Relaxed structures: WTiSiGe3

In WTiSiGe3, every W atom was replaced by V, Nb or Mo. Each began in the structure of WTiSiGe3, and the atoms and the lattice relaxed within its symmetry.

VTiSiGe3 (C2), relaxed in PBEsol:
{"group": "C2", "cell": {"a": 4.832, "b": 8.327, "c": 4.924, "beta": 119.35}, "sites": [["Ge", "2a", 0, 0.1658, 0], ["Ge", "2b", 0, 0.5817, 0.5], ["Ge", "2b", 0, 0.9144, 0.5], ["Si", "2a", 0, 0.8365, 0], ["Ti", "2a", 0, 0.4998, 0], ["V", "2b", 0, 0.2518, 0.5]]}

MoTiSiGe3 (C2), relaxed in PBEsol:
{"group": "C2", "cell": {"a": 4.826, "b": 8.474, "c": 4.956, "beta": 119.08}, "sites": [["Ge", "2a", 0, 0.842, 0], ["Ge", "2b", 0, 0.5885, 0.5], ["Ge", "2b", 0, 0.9147, 0.5], ["Mo", "2b", 0, 0.247, 0.5], ["Si", "2a", 0, 0.1566, 0], ["Ti", "2a", 0, 0.5011, 0]]}
